Relaxed structures: AgNCO

In AgNCO, one Ag atom in 6 was replaced by Co or In. All runs used one cell of 24 atoms, in which the atoms and the lattice relaxed.

Co substituting for Ag in AgNCO (R-3), 1 in 6, spin-polarized, relaxed in HSE06:
24
Lattice="-0.072 -0.0862 5.6468 8.422 4.7403 1.7064 -8.0661 4.0389 1.9164" pbc="T T T"
C -0.617 2.555 1.371
Ag 5.314 3.883 1.83
O 2.873 3.017 2.009
N -0.792 3.002 2.437
N 2.656 2.503 3.105
C -4.982 3.74 3.315
O -0.97 3.465 3.547
O 4.268 5.436 3.725
Ag 2.192 7.309 3.656
Ag -0.506 6.12 3.773
C 2.473 1.983 4.136
N -4.614 3.59 4.417
N 4.782 5.343 4.822
C -2.068 6.432 5.19
Ag -1.902 1.648 5.475
O -4.2 3.423 5.563
Ag 1 2.124 5.735
O 1.277 5.305 5.693
C 5.277 5.253 5.877
N -2.451 6.027 6.211
N 1.094 5.717 6.818
Co -4.761 4.72 7.331
O -2.857 5.606 7.296
C 0.92 6.118 7.903

Co substituting for Ag in AgNCO (R-3), 1 in 6, spin-polarized, relaxed in PBEsol:
24
Lattice="-0.1165 -0.1034 5.5768 8.2175 4.5835 1.6003 -7.8585 3.832 1.9433" pbc="T T T"
C -0.523 2.355 1.347
Ag 5.119 3.785 1.767
O 2.739 3.006 2.003
N -0.734 2.832 2.412
N 2.58 2.441 3.092
C -4.819 3.579 3.287
O -0.945 3.321 3.511
O 4.049 5.228 3.576
Ag 1.978 7.183 3.606
Ag -0.558 5.918 3.658
C 2.449 1.865 4.121
N -4.492 3.408 4.422
N 4.582 5.139 4.667
C -2.064 6.138 5.084
Ag -1.771 1.463 5.365
O 1.27 5.222 5.519
O -4.092 3.203 5.576
Ag 1.016 1.763 5.735
C 5.1 5.046 5.73
N -2.409 5.691 6.12
N 1.021 5.59 6.651
Co -4.583 4.382 7.232
O -2.788 5.229 7.209
C 0.785 5.959 7.754

Co substituting for Ag in AgNCO (R-3), 1 in 6, spin-polarized, relaxed in r2SCAN+rVV10:
24
Lattice="-0.1518 -0.0978 5.5754 8.142 4.5496 1.5496 -7.668 3.5536 1.9955" pbc="T T T"
C -0.605 2.262 1.444
Ag 5.055 3.653 1.666
O 2.709 2.935 1.866
N -0.771 2.682 2.529
N 2.53 2.466 3.003
C -4.676 3.395 3.4
O 3.973 5.126 3.427
Ag 2.075 7.01 3.514
O -0.94 3.138 3.66
Ag -0.348 5.613 3.694
C 2.392 1.979 4.065
N -4.364 3.206 4.521
N 4.512 5.013 4.522
C -1.87 5.832 5.169
Ag -1.875 1.399 5.398
O 1.365 4.817 5.484
C 5.028 4.904 5.573
Ag 0.88 1.939 5.655
O -3.977 2.978 5.682
N -2.192 5.422 6.216
N 1.114 5.271 6.595
O -2.561 5.015 7.337
Co -4.455 4.299 7.364
C 0.869 5.707 7.66

In substituting for Ag in AgNCO (R-3), 1 in 6, relaxed in HSE06:
24
Lattice="0.0917 -0.3068 5.8171 8.5077 4.8758 1.8216 -8.388 4.7753 1.5695" pbc="T T T"
O 3.348 2.685 1.817
Ag 5.641 3.962 1.928
N -1.059 3.735 2.163
N 2.57 2.716 2.785
O -1.237 4.239 3.249
C -5.165 3.219 3.603
Ag -0.549 6.809 3.626
C 1.841 2.741 3.688
Ag 2.304 7.375 3.783
O 4.646 5.391 4.016
N -4.576 3.404 4.586
C -2.128 7.262 4.977
N 5.086 5.281 5.139
Ag 0.521 2.935 5.277
O -3.95 3.582 5.642
Ag -2.063 1.68 5.737
O 1.064 5.589 5.789
N -2.525 6.87 6
C 5.509 5.172 6.226
C -0.797 2.93 6.934
N 1.122 5.991 6.928
O -2.944 6.475 7.083
In -5.209 5.401 7.308
C 1.179 6.381 8.031

In substituting for Ag in AgNCO (R-3), 1 in 6, relaxed in PBEsol:
24
Lattice="0.0783 -0.2663 5.8153 8.1293 4.6598 1.8318 -7.978 4.4929 1.6052" pbc="T T T"
C -0.773 2.974 1.177
O 3.135 2.644 1.712
Ag 5.397 3.756 1.857
N -0.992 3.476 2.231
N 2.437 2.645 2.743
O -1.223 3.972 3.315
C 1.77 2.646 3.711
C -4.917 3.105 3.664
Ag -0.45 6.46 3.697
Ag 2.272 7.088 3.825
O 4.373 5.216 3.957
N -4.33 3.3 4.663
C -2.038 6.868 4.981
N 4.822 5.091 5.082
Ag 0.608 2.722 5.377
Ag -1.893 1.539 5.723
O -3.716 3.482 5.727
O 1.154 5.249 5.845
N -2.459 6.497 6.023
C 5.255 4.967 6.181
N 1.177 5.661 6.987
O -2.89 6.136 7.115
In -5.167 5.078 7.33
C 1.199 6.066 8.104

In substituting for Ag in AgNCO (R-3), 1 in 6, relaxed in r2SCAN:
24
Lattice="0.065 -0.2182 5.7875 7.7559 4.6651 1.8483 -7.7675 4.7536 1.6619" pbc="T T T"
C -0.884 3.15 1.325
O 2.906 2.683 1.672
Ag 5.209 3.703 1.812
N -1.105 3.66 2.363
N 2.248 2.741 2.736
O -1.33 4.171 3.451
C 1.631 2.807 3.724
C -4.664 3.299 3.651
Ag 2.265 7.248 3.733
Ag -0.474 6.564 3.766
O 4.224 5.332 3.89
N -4.213 3.464 4.714
N 4.638 5.186 5.035
C -2.066 7.087 5.074
Ag 0.456 2.976 5.425
O 1.001 5.435 5.746
Ag -1.96 1.631 5.842
O -3.72 3.597 5.854
C 5.029 5.043 6.136
N -2.509 6.743 6.105
N 1.045 5.842 6.901
O -2.963 6.408 7.205
In -5.221 5.409 7.401
C 1.096 6.226 8.012
